Relaxed structures: TaNbO5

A uniaxial stress strained TaNbO5 along [100]. Positive strain is tensile. Indices refer to the conventional cell of the ordered crystal (Pmc21). The atoms and the rest of the lattice relaxed, so that the only stress is the imposed one.

TaNbO5 (Pmc21), -1.5% uniaxial strain along [100], relaxed in PBEsol (VASP):
{"group": "Pmc2_1", "cell": {"a": 3.728, "b": 7.339, "c": 6.222}, "sites": [["Nb", "2a", 0, 0.1334, 0.4711], ["O", "2a", 0, 0.1123, 0.1319], ["O", "2a", 0, 0.2493, 0.7434], ["O", "2a", 0, 0.39, 0.3546], ["O", "2b", 0.5, 0.0863, 0.4381], ["O", "2b", 0.5, 0.4177, 0.0492], ["Ta", "2a", 0, 0.3674, 0.0246]]}

TaNbO5 (Pmc21), -3% uniaxial strain along [100], relaxed in PBEsol (VASP):
{"group": "Pmc2_1", "cell": {"a": 3.671, "b": 7.352, "c": 6.253}, "sites": [["Nb", "2a", 0, 0.1367, 0.4706], ["O", "2a", 0, 0.1128, 0.1311], ["O", "2a", 0, 0.2498, 0.7435], ["O", "2a", 0, 0.3892, 0.3551], ["O", "2b", 0.5, 0.0806, 0.4349], ["O", "2b", 0.5, 0.4246, 0.0528], ["Ta", "2a", 0, 0.3645, 0.025]]}

TaNbO5 (Pmc21), -4.5% uniaxial strain along [100], relaxed in PBEsol (VASP):
{"group": "Pmc2_1", "cell": {"a": 3.615, "b": 7.373, "c": 6.287}, "sites": [["Nb", "2a", 0, 0.1403, 0.4702], ["O", "2a", 0, 0.1132, 0.1306], ["O", "2a", 0, 0.2502, 0.7435], ["O", "2a", 0, 0.3884, 0.3555], ["O", "2b", 0.5, 0.0753, 0.4323], ["O", "2b", 0.5, 0.4302, 0.0558], ["Ta", "2a", 0, 0.3612, 0.025]]}

TaNbO5 (Pmc21), -4.5% uniaxial strain along [100], other dimensions held, relaxed in PBEsol (VASP):
{"group": "Pmc2_1", "cell": {"a": 3.615, "b": 7.332, "c": 6.195}, "sites": [["Nb", "2a", 0, 0.134, 0.4683], ["O", "2a", 0, 0.1144, 0.1318], ["O", "2a", 0, 0.2495, 0.7435], ["O", "2a", 0, 0.387, 0.356], ["O", "2b", 0.5, 0.0697, 0.4315], ["O", "2b", 0.5, 0.4339, 0.0576], ["Ta", "2a", 0, 0.3667, 0.0242]]}
